Relaxed structures: PdNiGe

In PdNiGe, every Pd atom was replaced by Ir or Pt. Each began in the structure of PdNiGe, and the atoms and the lattice relaxed within its symmetry.

PdNiGe (Amm2), relaxed in PBEsol (GPAW):
{"group": "Amm2", "cell": {"a": 3.394, "b": 10.942, "c": 6.454}, "sites": [["Ge", "2b", 0.5, 0, 0.0202], ["Ge", "4d", 0, 0.1653, 0.4897], ["Ni", "2b", 0.5, 0, 0.3868], ["Ni", "4d", 0, 0.1306, 0.1327], ["Pd", "2a", 0, 0, 0.7359], ["Pd", "4e", 0.5, 0.2027, 0.8061]]}

PdNiGe (Amm2), relaxed in r2SCAN (VASP):
{"group": "Amm2", "cell": {"a": 3.471, "b": 10.868, "c": 6.456}, "sites": [["Ge", "2b", 0.5, 0, 0.0216], ["Ge", "4d", 0, 0.1652, 0.4883], ["Ni", "2b", 0.5, 0, 0.3881], ["Ni", "4d", 0, 0.1293, 0.1314], ["Pd", "2a", 0, 0, 0.7378], ["Pd", "4e", 0.5, 0.2044, 0.8066]]}

IrNiGe (Amm2), relaxed in PBEsol (GPAW):
{"group": "Amm2", "cell": {"a": 3.714, "b": 10.414, "c": 6.143}, "sites": [["Ge", "2b", 0.5, 0, 0.0137], ["Ge", "4d", 0, 0.1699, 0.4917], ["Ir", "2a", 0, 0, 0.747], ["Ir", "4e", 0.5, 0.2105, 0.7978], ["Ni", "2b", 0.5, 0, 0.3999], ["Ni", "4d", 0, 0.1238, 0.1302]]}

IrNiGe (Amm2), relaxed in r2SCAN (VASP):
{"group": "Amm2", "cell": {"a": 3.747, "b": 10.401, "c": 6.188}, "sites": [["Ge", "2b", 0.5, 0, 0.0075], ["Ge", "4d", 0, 0.1688, 0.4921], ["Ir", "2a", 0, 0, 0.746], ["Ir", "4e", 0.5, 0.2164, 0.8075], ["Ni", "2b", 0.5, 0, 0.3885], ["Ni", "4d", 0, 0.1238, 0.1294]]}

PtNiGe (Amm2), relaxed in PBEsol (GPAW):
{"group": "Amm2", "cell": {"a": 3.485, "b": 10.876, "c": 6.445}, "sites": [["Ge", "2b", 0.5, 0, 0.0206], ["Ge", "4d", 0, 0.1672, 0.4883], ["Ni", "2b", 0.5, 0, 0.385], ["Ni", "4d", 0, 0.1297, 0.1324], ["Pt", "2a", 0, 0, 0.7326], ["Pt", "4e", 0.5, 0.2039, 0.8103]]}

PtNiGe (Amm2), relaxed in r2SCAN (VASP):
{"group": "Amm2", "cell": {"a": 3.532, "b": 10.869, "c": 6.456}, "sites": [["Ge", "2b", 0.5, 0, 0.0186], ["Ge", "4d", 0, 0.1676, 0.4876], ["Ni", "2b", 0.5, 0, 0.3823], ["Ni", "4d", 0, 0.1288, 0.1319], ["Pt", "2a", 0, 0, 0.73], ["Pt", "4e", 0.5, 0.2051, 0.815]]}
